Relaxed structures: CsLaTe2

One point defect at a time was put into CsLaTe2: Te vacancy; Cs vacancy; Te interstitial. The perfect cell has 32 atoms. Its lattice was held, and the atoms relaxed.

CsLaTe2 (P63/mmc), relaxed in r2SCAN+D4:
{"group": "P6_3/mmc", "cell": {"a": 4.744, "c": 17.777}, "sites": [["Cs", "2d", "1/3", "2/3", 0.75], ["La", "2a", 0, 0, 0], ["Te", "4f", "1/3", "2/3", 0.0989]]}

A neutral Te vacancy in CsLaTe2 (P63/mmc), 32-atom cell, spin-polarized, relaxed in r2SCAN:
{"group": "P3m1", "cell": {"a": 9.527, "c": 17.842}, "sites": [["Cs", "1a", 0, 0, 0.25], ["Cs", "1c", "2/3", "1/3", 0.7515], ["Cs", "3d", 0.0034, 0.5017, 0.2489], ["Cs", "3d", 0.1668, 0.3336, 0.7519], ["La", "1b", "1/3", "2/3", 0], ["La", "1b", "1/3", "2/3", 0.5013], ["La", "3d", 0.3337, 0.1668, 0.9998], ["La", "3d", 0.3427, 0.1713, 0.4975], ["Te", "1a", 0, 0, 0.8998], ["Te", "1c", "2/3", "1/3", 0.0984], ["Te", "1c", "2/3", "1/3", 0.3983], ["Te", "3d", 0.0008, 0.5004, 0.9005], ["Te", "3d", 0.1653, 0.3306, 0.4038], ["Te", "3d", 0.1663, 0.3326, 0.0983], ["Te", "3d", 0.5011, 0.0022, 0.5998]]}

A neutral Te vacancy in CsLaTe2 (P63/mmc), 32-atom cell, spin-polarized, relaxed in PBEsol:
{"group": "P3m1", "cell": {"a": 9.369, "c": 17.492}, "sites": [["Cs", "1a", 0, 0, 0.2499], ["Cs", "1c", "2/3", "1/3", 0.7517], ["Cs", "3d", 0.0032, 0.5016, 0.2488], ["Cs", "3d", 0.1668, 0.3336, 0.752], ["La", "1b", "1/3", "2/3", 0.0001], ["La", "1b", "1/3", "2/3", 0.501], ["La", "3d", 0.3337, 0.1668, 0.9998], ["La", "3d", 0.3425, 0.1712, 0.4978], ["Te", "1a", 0, 0, 0.899], ["Te", "1c", "2/3", "1/3", 0.0994], ["Te", "1c", "2/3", "1/3", 0.3979], ["Te", "3d", 0.0009, 0.5004, 0.8997], ["Te", "3d", 0.1652, 0.3303, 0.4028], ["Te", "3d", 0.1663, 0.3325, 0.0992], ["Te", "3d", 0.5012, 0.0024, 0.6005]]}

A neutral Te vacancy in CsLaTe2 (P63/mmc), 32-atom cell, spin-polarized, relaxed in r2SCAN+D4:
{"group": "P3m1", "cell": {"a": 9.487, "c": 17.777}, "sites": [["Cs", "1a", 0, 0, 0.25], ["Cs", "1c", "2/3", "1/3", 0.7516], ["Cs", "3d", 0.0033, 0.5016, 0.249], ["Cs", "3d", 0.1662, 0.3324, 0.7515], ["La", "1b", "1/3", "2/3", 0.5013], ["La", "1b", "1/3", "2/3", 0], ["La", "3d", 0.3337, 0.1669, 0.9998], ["La", "3d", 0.3419, 0.171, 0.4978], ["Te", "1a", 0, 0, 0.8995], ["Te", "1c", "2/3", "1/3", 0.0989], ["Te", "1c", "2/3", "1/3", 0.3982], ["Te", "3d", 0.0009, 0.5004, 0.9], ["Te", "3d", 0.1653, 0.3306, 0.4032], ["Te", "3d", 0.1663, 0.3326, 0.0988], ["Te", "3d", 0.5011, 0.0021, 0.6004]]}

A neutral Cs vacancy in CsLaTe2 (P63/mmc), 32-atom cell, relaxed in r2SCAN:
{"group": "P-6m2", "cell": {"a": 9.527, "c": 17.842}, "sites": [["Cs", "1f", "2/3", "1/3", 0.5], ["Cs", "3j", 0.0009, 0.5004, 0], ["Cs", "3k", 0.1666, 0.3332, 0.5], ["La", "2h", "1/3", "2/3", 0.2508], ["La", "6n", 0.3319, 0.1659, 0.2489], ["Te", "2g", 0, 0, 0.349], ["Te", "2i", "2/3", "1/3", 0.1523], ["Te", "6n", 0.1675, 0.3349, 0.1536], ["Te", "6n", 0.5009, 0.0018, 0.3492]]}

A neutral Cs vacancy in CsLaTe2 (P63/mmc), 32-atom cell, relaxed in PBEsol:
{"group": "P-6m2", "cell": {"a": 9.369, "c": 17.492}, "sites": [["Cs", "1f", "2/3", "1/3", 0.5], ["Cs", "3j", 0.0009, 0.5005, 0], ["Cs", "3k", 0.1666, 0.3333, 0.5], ["La", "2h", "1/3", "2/3", 0.2507], ["La", "6n", 0.332, 0.166, 0.249], ["Te", "2g", 0, 0, 0.3498], ["Te", "2i", "2/3", "1/3", 0.1514], ["Te", "6n", 0.1673, 0.3346, 0.1527], ["Te", "6n", 0.5009, 0.0018, 0.3499]]}

A neutral Cs vacancy in CsLaTe2 (P63/mmc), 32-atom cell, relaxed in r2SCAN+D4:
{"group": "P-6m2", "cell": {"a": 9.487, "c": 17.777}, "sites": [["Cs", "1f", "2/3", "1/3", 0.5], ["Cs", "3j", 0.0006, 0.5003, 0], ["Cs", "3k", 0.1667, 0.3334, 0.5], ["La", "2h", "1/3", "2/3", 0.2503], ["La", "6n", 0.3318, 0.1659, 0.2488], ["Te", "2g", 0, 0, 0.3495], ["Te", "2i", "2/3", "1/3", 0.1518], ["Te", "6n", 0.1671, 0.3343, 0.1527], ["Te", "6n", 0.5008, 0.0015, 0.3495]]}

A neutral Te interstitial in CsLaTe2 (P63/mmc), 32-atom cell, relaxed in r2SCAN:
33
Lattice="9.5267 0 0 -4.7633 8.2504 0 0 0 17.8424" pbc="T T T"
La 4.57 0.222 0.15
La 9.232 0.039 0.25
La 6.743 4.351 0.25
Te 2.125 1.601 1.823
Te -0.222 5.665 1.823
Te 6.944 1.593 1.89
Te 4.313 5.574 1.856
Cs 4.505 2.915 4.525
Cs -0.181 2.979 4.517
Cs -2.634 7.063 4.479
Cs 2.107 7.069 4.525
Te 2.185 1.58 7.15
Te 6.93 1.584 7.124
Te -0.209 5.727 7.15
Te 4.54 5.704 7.118
La 4.575 0.224 8.891
La 9.311 0.209 8.882
La 2.183 4.344 8.861
La 6.93 4.334 8.882
Te -0.208 2.963 10.524
Te -2.586 7.09 10.532
Te 4.572 2.967 10.703
Te 2.185 7.101 10.703
Cs 1.932 4.199 13.184
Cs 7.272 1.782 13.36
Cs 5.058 6.004 13.479
Cs -0.683 8.189 13.456
Te 0.707 1.852 15.655
Te -0.713 4.311 15.655
Te 4.611 2.94 16.126
Te 2.182 7.148 16.126
Te -2.592 7.087 16.388
La 1.968 4.219 17.673

A neutral Te interstitial in CsLaTe2 (P63/mmc), 32-atom cell, relaxed in PBEsol:
33
Lattice="9.369 0 0 -4.6845 8.1138 0 0 0 17.4916" pbc="T T T"
La 4.498 0.22 0.144
La 9.072 0.04 0.256
La 6.629 4.272 0.256
Te 2.091 1.577 1.795
Te 4.222 5.47 1.827
Te -0.214 5.571 1.795
Te 6.821 1.561 1.885
Cs -0.175 2.932 4.429
Cs 4.423 2.867 4.441
Cs -2.591 6.946 4.388
Cs 2.068 6.946 4.441
Te 2.148 1.555 7.001
Te 6.815 1.558 6.963
Te -0.206 5.632 7.001
Te 4.463 5.609 6.962
La 4.502 0.223 8.718
La 9.154 0.204 8.705
La 2.148 4.273 8.696
La 6.812 4.26 8.705
Te -0.208 2.912 10.329
Te -2.544 6.973 10.33
Te 4.501 2.918 10.512
Te 2.151 6.987 10.512
Cs 1.898 4.128 12.931
Cs 7.159 1.756 13.119
Cs 4.96 5.896 13.201
Cs -0.656 8.063 13.177
Te 0.728 1.8 15.343
Te -0.703 4.28 15.343
Te 4.541 2.886 15.786
Te 2.144 7.038 15.786
Te -2.548 6.971 16.035
La 1.929 4.146 17.316

A neutral Te interstitial in CsLaTe2 (P63/mmc), 32-atom cell, relaxed in r2SCAN+D4:
33
Lattice="9.4871 0 0 -4.7435 8.2161 0 0 0 17.777" pbc="T T T"
La 4.553 0.222 0.148
La 9.192 0.041 0.25
La 6.715 4.33 0.25
Te 2.116 1.596 1.821
Te -0.219 5.641 1.821
Te 6.914 1.585 1.895
Te 4.291 5.548 1.854
Cs 4.485 2.903 4.509
Cs -0.178 2.968 4.5
Cs -2.624 7.033 4.459
Cs 2.097 7.038 4.509
Te 2.175 1.574 7.117
Te 6.902 1.578 7.089
Te -0.209 5.703 7.117
Te 4.521 5.681 7.086
La 2.174 4.326 8.833
La 4.557 0.224 8.86
La 9.272 0.209 8.852
La 6.901 4.315 8.852
Te -0.207 2.951 10.499
Te -2.575 7.061 10.501
Te 4.554 2.954 10.676
Te 2.176 7.073 10.676
Cs 1.931 4.186 13.141
Cs 7.236 1.771 13.312
Cs 5.039 5.98 13.429
Cs -0.681 8.155 13.407
Te 0.704 1.837 15.586
Te -0.716 4.297 15.586
Te 4.594 2.928 16.054
Te 2.174 7.121 16.054
Te -2.583 7.057 16.325
La 1.958 4.201 17.602
